Relaxed structures: Ca4AgCuN2

Films of Ca4AgCuN2 with (010) faces were cut to different thicknesses. Each has the bulk's composition, and bare surfaces. Indices refer to the conventional cell of the ordered crystal (Amm2). The in-plane lattice was held at the bulk's, and all atoms relaxed.

Ca4AgCuN2 (Amm2), relaxed in PBEsol:
{"group": "Amm2", "cell": {"a": 4.811, "b": 3.514, "c": 18.066}, "sites": [["Ag", "2b", 0.5, 0, 0.7512], ["Ca", "2a", 0, 0, 0], ["Ca", "2a", 0, 0, 0.1798], ["Ca", "2b", 0.5, 0, 0.3897], ["Ca", "2b", 0.5, 0, 0.5687], ["Cu", "2a", 0, 0, 0.8169], ["N", "2a", 0, 0, 0.5916], ["N", "2b", 0.5, 0, 0.9771]]}

Ca4AgCuN2 (Amm2), relaxed in r2SCAN+D3(BJ):
{"group": "Amm2", "cell": {"a": 4.819, "b": 3.524, "c": 18.052}, "sites": [["Ag", "2b", 0.5, 0, 0.2494], ["Ca", "2a", 0, 0, 0.8199], ["Ca", "2a", 0, 0, 0], ["Ca", "2b", 0.5, 0, 0.4315], ["Ca", "2b", 0.5, 0, 0.6107], ["Cu", "2a", 0, 0, 0.1824], ["N", "2a", 0, 0, 0.408], ["N", "2b", 0.5, 0, 0.0232]]}

The (010) surface of Ca4AgCuN2 (Amm2), 3.5 Å film, relaxed in r2SCAN:
16
Lattice="18.2362 0 0 0 4.8472 0 0 0 14.757" pbc="T T F"
Ca 16.254 2.424 4.229
Cu 14.89 0 5.31
N 17.294 2.424 6.082
Ca 1.325 2.424 6.212
Ag 14.805 2.424 6.637
N 1.561 0 6.688
Ca 17.498 0 6.727
Ca 12.57 0 7.056
Ca 3.452 0 7.701
Ca 8.38 0 8.03
N 10.679 0 8.069
Ag 5.687 2.424 8.12
Ca 10.443 2.424 8.545
N 8.176 2.424 8.675
Cu 5.771 0 9.447
Ca 7.136 2.424 10.528

The (010) surface of Ca4AgCuN2 (Amm2), 3.5 Å film, relaxed in PBEsol:
16
Lattice="18.0655 0 0 0 4.8109 0 0 0 14.757" pbc="T T F"
Ca 16.128 2.405 4.316
Cu 14.774 0 5.405
N 17.1 2.405 6.197
Ca 1.292 2.405 6.255
N 1.525 0 6.702
Ag 14.697 2.405 6.694
Ca 17.31 0 6.83
Ca 12.468 0 7.103
Ca 3.436 0 7.654
Ca 8.278 0 7.927
N 10.558 0 8.055
Ag 5.664 2.405 8.063
Ca 10.325 2.405 8.502
N 8.068 2.405 8.56
Cu 5.741 0 9.352
Ca 7.096 2.405 10.441

The (010) surface of Ca4AgCuN2 (Amm2), 5.3 Å film, relaxed in r2SCAN:
24
Lattice="18.2362 0 0 0 4.8472 0 0 0 16.5139" pbc="T T F"
Ca 8.932 0 6.369
Ca 1.398 2.424 6.37
N 1.505 0 6.628
N 8.869 2.424 6.614
Ca 12.449 0 6.652
Ca 16.15 2.424 6.653
Ag 4.694 2.424 6.812
Cu 5.752 0 7.076
Ca 3.087 0 8.257
N 10.932 0 8.257
Cu 14.84 0 8.257
Ca 18.135 0 8.257
Ca 7.303 2.424 8.257
Ca 10.457 2.424 8.257
Ag 13.72 2.424 8.257
N 17.669 2.424 8.257
Cu 5.752 0 9.438
Ag 4.694 2.424 9.702
N 1.505 0 9.886
Ca 12.449 0 9.862
N 8.869 2.424 9.9
Ca 16.15 2.424 9.861
Ca 8.932 0 10.145
Ca 1.398 2.424 10.144

The (010) surface of Ca4AgCuN2 (Amm2), 5.3 Å film, relaxed in PBEsol:
24
Lattice="18.0655 0 0 0 4.8109 0 0 0 16.5139" pbc="T T F"
Ca 8.844 0 6.394
Ca 1.394 2.405 6.395
N 1.486 0 6.648
N 8.788 2.405 6.633
Ca 12.334 0 6.666
Ca 16.003 2.405 6.663
Ag 4.644 2.405 6.831
Cu 5.696 0 7.074
Ca 3.068 0 8.257
N 10.825 0 8.257
Cu 14.705 0 8.257
Ca 17.954 0 8.257
Ca 7.224 2.405 8.257
Ca 10.37 2.405 8.257
Ag 13.593 2.405 8.257
N 17.508 2.405 8.257
Cu 5.696 0 9.44
Ag 4.644 2.405 9.683
Ca 12.334 0 9.848
N 1.486 0 9.866
N 8.788 2.405 9.881
Ca 16.003 2.405 9.851
Ca 8.844 0 10.12
Ca 1.394 2.405 10.119

The (010) surface of Ca4AgCuN2 (Amm2), 7.0 Å film, relaxed in r2SCAN:
32
Lattice="18.2362 0 0 0 4.8472 0 0 0 18.2709" pbc="T T F"
Ca 1.167 2.424 6.219
Ca 9.157 0 6.39
Ag 4.76 2.424 6.526
N 1.432 0 6.554
N 8.942 2.424 6.712
Ca 15.897 2.424 6.786
Ca 12.671 0 6.928
Cu 5.778 0 6.982
Ca 3.111 0 7.969
N 17.703 2.424 8.036
Ca 7.271 2.424 8.14
N 10.886 0 8.209
Ca 18.132 0 8.179
Ca 10.448 2.424 8.36
Cu 14.873 0 8.838
Ag 13.693 2.424 8.812
Cu 5.755 0 9.433
Ag 4.575 2.424 9.459
Ca 1.33 2.424 9.911
N 1.768 0 10.062
Ca 9.013 0 10.091
Ca 16.389 2.424 10.131
N 8.585 2.424 10.235
Ca 12.229 0 10.302
Ca 3.553 0 11.343
Cu 14.896 0 11.288
Ca 6.779 2.424 11.485
N 18.06 2.424 11.558
N 10.55 0 11.716
Ag 13.878 2.424 11.745
Ca 0.039 0 11.881
Ca 10.285 2.424 12.052

The (010) surface of Ca4AgCuN2 (Amm2), 7.0 Å film, relaxed in PBEsol:
32
Lattice="18.0655 0 0 0 4.8109 0 0 0 18.2709" pbc="T T F"
Ca 1.183 2.405 6.256
Ca 9.046 0 6.419
N 1.425 0 6.587
Ag 4.702 2.405 6.621
N 8.852 2.405 6.736
Ca 15.774 2.405 6.8
Ca 12.527 0 6.937
Cu 5.727 0 7.04
Ca 3.086 0 8.012
N 17.558 2.405 8.038
N 10.762 0 8.206
Ca 17.955 0 8.194
Ca 7.203 2.405 8.178
Ca 10.36 2.405 8.365
Cu 14.726 0 8.788
Ag 13.573 2.405 8.768
Cu 5.694 0 9.483
Ag 4.54 2.405 9.503
Ca 1.327 2.405 9.906
N 1.73 0 10.065
Ca 8.922 0 10.077
Ca 16.236 2.405 10.093
N 8.525 2.405 10.233
Ca 12.118 0 10.259
Cu 14.76 0 11.231
Ca 3.494 0 11.334
Ca 6.742 2.405 11.471
N 17.885 2.405 11.535
Ag 13.735 2.405 11.65
N 10.457 0 11.684
Ca 0.013 0 11.852
Ca 10.216 2.405 12.015

The (010) surface of Ca4AgCuN2 (Amm2), 8.8 Å film, relaxed in r2SCAN:
40
Lattice="18.2362 0 0 0 4.8472 0 0 0 20.0278" pbc="T T F"
Ca 8.917 0 6.29
Ca 1.383 2.424 6.285
N 1.545 0 6.593
N 8.782 2.424 6.589
Ca 12.597 0 6.774
Ca 16.034 2.424 6.776
Ag 4.637 2.424 7.049
Cu 5.807 0 7.584
N 10.856 0 8.106
Ca 18.162 0 8.143
Ca 10.429 2.424 8.109
N 17.758 2.424 8.12
Ca 3.085 0 8.227
Ca 7.301 2.424 8.27
Ag 13.684 2.424 8.539
Cu 14.899 0 8.722
N 1.538 0 10.014
Cu 5.821 0 10.014
Ca 9.15 0 10.014
Ca 12.235 0 10.014
Ca 1.21 2.424 10.014
Ag 4.626 2.424 10.014
N 8.883 2.424 10.014
Ca 16.348 2.424 10.014
Cu 14.899 0 11.306
Ag 13.684 2.424 11.488
Ca 3.085 0 11.801
Ca 7.301 2.424 11.758
N 10.856 0 11.922
Ca 18.162 0 11.885
Ca 10.429 2.424 11.919
N 17.758 2.424 11.908
Cu 5.807 0 12.444
Ag 4.637 2.424 12.979
Ca 12.597 0 13.254
Ca 16.034 2.424 13.251
N 1.545 0 13.435
N 8.782 2.424 13.438
Ca 8.917 0 13.738
Ca 1.383 2.424 13.743

The (010) surface of Ca4AgCuN2 (Amm2), 8.8 Å film, relaxed in PBEsol:
40
Lattice="18.0655 0 0 0 4.8109 0 0 0 20.0278" pbc="T T F"
Ca 8.834 0 6.333
Ca 1.377 2.405 6.326
N 1.534 0 6.632
N 8.695 2.405 6.63
Ca 12.481 0 6.812
Ca 15.889 2.405 6.806
Ag 4.585 2.405 7.091
Cu 5.753 0 7.58
N 10.744 0 8.112
Ca 10.339 2.405 8.13
N 17.601 2.405 8.13
Ca 17.984 0 8.163
Ca 3.066 0 8.255
Ca 7.221 2.405 8.296
Ag 13.56 2.405 8.565
Cu 14.757 0 8.73
N 1.512 0 10.014
Cu 5.758 0 10.014
Ca 9.041 0 10.014
Ca 12.111 0 10.014
Ca 1.222 2.405 10.014
Ag 4.584 2.405 10.014
N 8.809 2.405 10.014
Ca 16.204 2.405 10.014
Cu 14.757 0 11.298
Ag 13.56 2.405 11.463
Ca 7.221 2.405 11.732
Ca 3.066 0 11.772
N 10.744 0 11.916
Ca 17.984 0 11.865
Ca 10.339 2.405 11.898
N 17.601 2.405 11.898
Cu 5.753 0 12.448
Ag 4.585 2.405 12.937
Ca 12.481 0 13.216
Ca 15.889 2.405 13.222
N 1.534 0 13.396
N 8.695 2.405 13.397
Ca 8.834 0 13.695
Ca 1.377 2.405 13.702

The (010) surface of Ca4AgCuN2 (Amm2), 8.8 Å film, relaxed in r2SCAN+D3(BJ):
40
Lattice="18.0522 0 0 0 4.8194 0 0 0 20.0278" pbc="T T F"
Ca 8.812 0 6.291
Ca 1.375 2.41 6.286
N 1.535 0 6.594
N 8.683 2.41 6.591
Ca 12.477 0 6.764
Ca 15.865 2.41 6.768
Ag 4.589 2.41 7.037
Cu 5.76 0 7.585
N 10.748 0 8.107
Ca 17.969 0 8.148
Ca 10.331 2.41 8.111
N 17.578 2.41 8.122
Ca 3.063 0 8.236
Ca 7.219 2.41 8.284
Ag 13.534 2.41 8.543
Cu 14.763 0 8.723
N 1.524 0 10.014
Cu 5.772 0 10.014
Ca 9.052 0 10.014
Ca 12.12 0 10.014
Ca 1.205 2.41 10.014
Ag 4.565 2.41 10.014
N 8.797 2.41 10.014
Ca 16.176 2.41 10.014
Cu 14.763 0 11.305
Ag 13.534 2.41 11.485
Ca 7.219 2.41 11.744
Ca 3.063 0 11.791
N 10.748 0 11.92
Ca 17.969 0 11.88
Ca 10.331 2.41 11.916
N 17.578 2.41 11.906
Cu 5.76 0 12.443
Ag 4.589 2.41 12.991
Ca 12.477 0 13.264
Ca 15.865 2.41 13.26
N 1.535 0 13.434
N 8.683 2.41 13.436
Ca 8.812 0 13.737
Ca 1.375 2.41 13.742
